Relaxed structures: InGaN2

In InGaN2, one N atom in 18 (next to 1 Ga and 3 In) was replaced by C or P. All runs used one cell of 36 atoms, in which the atoms and the lattice relaxed.

C substituting for N (next to 1 Ga and 3 In) in InGaN2 (P3m1), 1 in 18, spin-polarized, relaxed in PBE (Quantum ESPRESSO):
{"group": "R3m", "cell": {"a": 10.173, "c": 16.76}, "sites": [["C", "3a", 0, 0, 0.2281], ["Ga", "3a", 0, 0, 0.1115], ["Ga", "3a", 0, 0, 0.4456], ["Ga", "3a", 0, 0, 0.7779], ["Ga", "18c", 0.001, 0.3337, 0.7786], ["In", "9b", 0.2216, 0.1108, 0.9443], ["In", "9b", 0.2219, 0.4438, 0.2776], ["In", "9b", 0.222, 0.111, 0.2798], ["N", "3a", 0, 0, 0.5623], ["N", "3a", 0, 0, 0.8944], ["N", "9b", 0.2214, 0.4428, 0.0775], ["N", "9b", 0.2215, 0.4429, 0.7409], ["N", "9b", 0.2221, 0.4442, 0.4089], ["N", "18c", 0.0001, 0.3327, 0.8952]]}

P substituting for N (next to 1 Ga and 3 In) in InGaN2 (P3m1), 1 in 18, relaxed in PBE (Quantum ESPRESSO):
{"group": "R3m", "cell": {"a": 10.277, "c": 16.897}, "sites": [["Ga", "3a", 0, 0, 0.0965], ["Ga", "3a", 0, 0, 0.4467], ["Ga", "3a", 0, 0, 0.7768], ["Ga", "18c", 0.0024, 0.3334, 0.7796], ["In", "9b", 0.2107, 0.4214, 0.9532], ["In", "9b", 0.2216, 0.4431, 0.277], ["In", "9b", 0.2217, 0.4434, 0.6076], ["N", "3a", 0, 0, 0.5629], ["N", "3a", 0, 0, 0.8936], ["N", "9b", 0.22, 0.4401, 0.0813], ["N", "9b", 0.2207, 0.4415, 0.7376], ["N", "9b", 0.222, 0.444, 0.4086], ["N", "18c", 0.0018, 0.3336, 0.5617], ["P", "3a", 0, 0, 0.2299]]}
